Relaxed structures: LaYBC2

Films of LaYBC2 with (100) faces were cut to different thicknesses. Each has the bulk's composition, and bare surfaces. The in-plane lattice was held at the bulk's, and all atoms relaxed.

LaYBC2 (I4mm), relaxed in PBEsol:
{"group": "I4mm", "cell": {"a": 3.749, "c": 10.956}, "sites": [["B", "2a", 0, 0, 0.3632], ["C", "2a", 0, 0, 0.2271], ["C", "2a", 0, 0, 0.4983], ["La", "2a", 0, 0, 0.9989], ["Y", "2a", 0, 0, 0.7103]]}

LaYBC2 (I4mm), relaxed in r2SCAN+SOC:
{"group": "I4mm", "cell": {"a": 3.797, "c": 11.051}, "sites": [["B", "2a", 0, 0, 0.3635], ["C", "2a", 0, 0, 0.2289], ["C", "2a", 0, 0, 0.4969], ["La", "2a", 0, 0, 0.9999], ["Y", "2a", 0, 0, 0.7087]]}

The (100) surface of LaYBC2 (I4mm), 5.6 Å film, relaxed in r2SCAN (doubtful: the cell's symmetry or starting geometry may have kept it from a lower structure):
15
Lattice="11.049 0 0 0 3.7979 0 0 0 16.7493" pbc="T T F"
La 5.721 1.899 6.45
B 9.564 1.899 6.513
Y 2.213 1.899 6.623
C 11.023 1.899 6.577
C 8.127 1.899 6.728
C 2.44 0 8.375
B 3.941 0 8.375
C 5.433 0 8.375
Y 7.814 0 8.375
La 10.865 0 8.375
C 8.127 1.899 10.021
Y 2.213 1.899 10.126
B 9.564 1.899 10.236
C 11.023 1.899 10.172
La 5.721 1.899 10.299

The (100) surface of LaYBC2 (I4mm), 5.6 Å film, relaxed in PBEsol (doubtful: the cell's symmetry or starting geometry may have kept it from a lower structure):
15
Lattice="10.9562 0 0 0 3.7492 0 0 0 16.7493" pbc="T T F"
La 5.64 1.875 6.509
B 9.482 1.875 6.54
C 10.947 1.875 6.593
Y 2.223 1.875 6.665
C 8.043 1.875 6.739
C 2.394 0 8.375
B 3.906 0 8.375
C 5.405 0 8.375
Y 7.761 0 8.375
La 10.78 0 8.375
C 8.043 1.875 10.01
Y 2.223 1.875 10.084
La 5.64 1.875 10.241
B 9.482 1.875 10.21
C 10.947 1.875 10.156

The (100) surface of LaYBC2 (I4mm), 5.6 Å film, relaxed in r2SCAN+SOC (doubtful: the cell's symmetry or starting geometry may have kept it from a lower structure):
15
Lattice="11.0515 0 0 0 3.7973 0 0 0 16.7493" pbc="T T F"
La 5.722 1.899 6.451
B 9.565 1.899 6.514
Y 2.213 1.899 6.624
C 11.025 1.899 6.578
C 8.129 1.899 6.729
C 2.441 0 8.375
B 3.942 0 8.375
C 5.435 0 8.375
Y 7.817 0 8.375
La 10.869 0 8.375
C 8.129 1.899 10.021
Y 2.213 1.899 10.125
B 9.565 1.899 10.235
C 11.025 1.899 10.171
La 5.722 1.899 10.298

The (100) surface of LaYBC2 (I4mm), 7.5 Å film, relaxed in r2SCAN:
20
Lattice="11.049 0 0 0 3.7979 0 0 0 18.6239" pbc="T T F"
Y 2.212 1.899 6.332
C 11.016 1.899 6.457
La 5.866 1.899 6.556
B 9.573 1.899 6.584
C 8.289 1.899 7.254
C 2.447 0 7.916
B 3.94 0 8.029
La 10.821 0 8.091
C 5.423 0 8.203
Y 7.763 0 8.796
Y 2.239 1.899 9.828
C 10.947 1.899 10.421
La 5.296 1.899 10.533
B 9.465 1.899 10.595
C 7.971 1.899 10.708
C 2.765 0 11.37
B 4.049 0 12.04
La 0.342 0 12.068
C 5.491 0 12.166
Y 7.737 0 12.292

The (100) surface of LaYBC2 (I4mm), 7.5 Å film, relaxed in PBEsol:
20
Lattice="10.9562 0 0 0 3.7492 0 0 0 18.6239" pbc="T T F"
Y 2.21 1.875 6.377
C 10.938 1.875 6.476
La 5.807 1.875 6.613
B 9.492 1.875 6.599
C 8.199 1.875 7.26
C 2.4 0 7.935
B 3.903 0 8.054
La 10.726 0 8.117
C 5.392 0 8.242
Y 7.717 0 8.815
Y 2.239 1.875 9.809
C 10.87 1.875 10.382
La 5.248 1.875 10.506
B 9.381 1.875 10.57
C 7.878 1.875 10.689
C 2.721 0 11.364
La 0.329 0 12.011
B 4.014 0 12.025
C 5.46 0 12.148
Y 7.688 0 12.247

The (100) surface of LaYBC2 (I4mm), 7.5 Å film, relaxed in r2SCAN+SOC:
20
Lattice="11.0515 0 0 0 3.7973 0 0 0 18.6239" pbc="T T F"
Y 2.213 1.899 6.336
C 11.019 1.899 6.463
La 5.868 1.899 6.55
B 9.576 1.899 6.587
C 8.288 1.899 7.249
C 2.447 0 7.921
B 3.941 0 8.029
La 10.825 0 8.098
C 5.424 0 8.2
Y 7.764 0 8.79
Y 2.238 1.899 9.834
C 10.95 1.899 10.424
La 5.299 1.899 10.526
B 9.467 1.899 10.595
C 7.973 1.899 10.703
C 2.762 0 11.374
B 4.05 0 12.037
La 0.342 0 12.074
C 5.493 0 12.161
Y 7.738 0 12.288

The (100) surface of LaYBC2 (I4mm), 9.4 Å film, relaxed in r2SCAN (doubtful: the cell's symmetry or starting geometry may have kept it from a lower structure):
25
Lattice="11.049 0 0 0 3.7979 0 0 0 20.4986" pbc="T T F"
La 5.888 1.899 6.365
C 0.118 1.899 6.529
B 9.707 1.899 6.479
Y 2.338 1.899 6.653
C 8.313 1.899 6.879
B 3.952 0 8.222
C 5.433 0 8.182
La 10.834 0 8.178
C 2.47 0 8.37
Y 7.778 0 8.49
Y 2.053 1.899 10.249
La 5.324 1.899 10.249
C 7.854 1.899 10.249
B 9.339 1.899 10.249
C 10.808 1.899 10.249
Y 7.778 0 12.009
C 2.47 0 12.129
B 3.952 0 12.277
C 5.433 0 12.317
La 10.834 0 12.321
C 8.313 1.899 13.619
Y 2.338 1.899 13.845
C 0.118 1.899 13.969
B 9.707 1.899 14.02
La 5.888 1.899 14.134

The (100) surface of LaYBC2 (I4mm), 9.4 Å film, relaxed in PBEsol (doubtful: the cell's symmetry or starting geometry may have kept it from a lower structure):
25
Lattice="10.9562 0 0 0 3.7492 0 0 0 20.4986" pbc="T T F"
La 5.798 1.875 6.449
B 9.604 1.875 6.536
C 0.112 1.875 6.573
Y 2.329 1.875 6.725
C 8.195 1.875 6.895
B 3.919 0 8.247
C 5.407 0 8.213
La 10.764 0 8.242
C 2.424 0 8.383
Y 7.737 0 8.511
Y 2.093 1.875 10.249
La 5.286 1.875 10.249
C 7.792 1.875 10.249
B 9.281 1.875 10.249
C 10.761 1.875 10.249
Y 7.737 0 11.987
C 2.424 0 12.115
B 3.919 0 12.252
C 5.407 0 12.285
La 10.764 0 12.257
C 8.195 1.875 13.603
Y 2.329 1.875 13.773
C 0.112 1.875 13.925
La 5.798 1.875 14.05
B 9.604 1.875 13.963

The (100) surface of LaYBC2 (I4mm), 9.4 Å film, relaxed in r2SCAN+SOC (doubtful: the cell's symmetry or starting geometry may have kept it from a lower structure):
25
Lattice="11.0515 0 0 0 3.7973 0 0 0 20.4986" pbc="T T F"
La 5.888 1.899 6.366
C 0.116 1.899 6.531
B 9.708 1.899 6.482
Y 2.336 1.899 6.654
C 8.313 1.899 6.88
B 3.953 0 8.221
C 5.434 0 8.181
La 10.839 0 8.181
C 2.471 0 8.369
Y 7.781 0 8.49
Y 2.056 1.899 10.249
La 5.327 1.899 10.249
C 7.857 1.899 10.249
B 9.342 1.899 10.249
C 10.812 1.899 10.249
Y 7.781 0 12.009
C 2.471 0 12.13
B 3.953 0 12.277
C 5.434 0 12.317
La 10.839 0 12.318
C 8.313 1.899 13.619
Y 2.336 1.899 13.845
C 0.116 1.899 13.968
B 9.708 1.899 14.017
La 5.888 1.899 14.133

The (100) surface of LaYBC2 (I4mm), 11.2 Å film, relaxed in r2SCAN:
30
Lattice="11.049 0 0 0 3.7979 0 0 0 22.3732" pbc="T T F"
La 6.053 1.899 6.394
C 0.163 1.899 6.465
B 9.761 1.899 6.497
Y 2.404 1.899 6.555
C 8.429 1.899 7.073
B 4.032 0 8.125
C 5.519 0 8.142
La 10.883 0 8.098
C 2.544 0 8.216
Y 7.851 0 8.692
Y 2.018 1.899 10.146
La 5.265 1.899 10.197
C 10.74 1.899 10.261
B 9.279 1.899 10.38
C 7.798 1.899 10.518
C 2.273 0 11.855
B 3.754 0 11.994
C 5.215 0 12.112
Y 7.542 0 12.228
La 10.79 0 12.176
Y 2.327 1.899 13.681
C 8.068 1.899 14.157
B 9.556 1.899 14.248
C 11.043 1.899 14.231
La 5.359 1.899 14.275
C 2.904 0 15.3
Y 7.929 0 15.818
B 4.237 0 15.877
C 5.688 0 15.909
La 0.528 0 15.979

The (100) surface of LaYBC2 (I4mm), 11.2 Å film, relaxed in PBEsol:
30
Lattice="10.9562 0 0 0 3.7492 0 0 0 22.3732" pbc="T T F"
C 0.189 1.875 6.498
La 6.005 1.875 6.485
B 9.692 1.875 6.526
Y 2.414 1.875 6.639
C 8.361 1.875 7.116
La 10.779 0 8.142
B 3.994 0 8.171
C 5.486 0 8.194
C 2.494 0 8.255
Y 7.801 0 8.748
Y 2.005 1.875 10.149
La 5.2 1.875 10.208
C 10.651 1.875 10.252
B 9.187 1.875 10.384
C 7.702 1.875 10.528
C 2.224 0 11.845
B 3.708 0 11.989
C 5.173 0 12.121
Y 7.483 0 12.224
La 10.678 0 12.165
Y 2.323 1.875 13.625
C 7.972 1.875 14.118
C 0.008 1.875 14.179
La 5.301 1.875 14.231
B 9.472 1.875 14.202
C 2.883 0 15.258
Y 7.892 0 15.735
B 4.214 0 15.847
La 0.526 0 15.888
C 5.667 0 15.875

The (100) surface of LaYBC2 (I4mm), 11.2 Å film, relaxed in r2SCAN+SOC:
30
Lattice="11.0515 0 0 0 3.7973 0 0 0 22.3732" pbc="T T F"
La 6.056 1.899 6.393
C 0.163 1.899 6.466
B 9.764 1.899 6.498
Y 2.404 1.899 6.557
C 8.431 1.899 7.074
B 4.033 0 8.122
C 5.52 0 8.14
La 10.885 0 8.1
C 2.544 0 8.216
Y 7.852 0 8.693
Y 2.018 1.899 10.147
La 5.267 1.899 10.196
C 10.742 1.899 10.263
B 9.281 1.899 10.381
C 7.799 1.899 10.518
C 2.273 0 11.856
B 3.755 0 11.992
C 5.216 0 12.11
Y 7.544 0 12.226
La 10.793 0 12.177
Y 2.327 1.899 13.681
C 8.07 1.899 14.157
C 11.045 1.899 14.234
La 5.36 1.899 14.273
B 9.559 1.899 14.251
C 2.906 0 15.299
Y 7.93 0 15.817
B 4.238 0 15.875
C 5.689 0 15.907
La 0.53 0 15.98
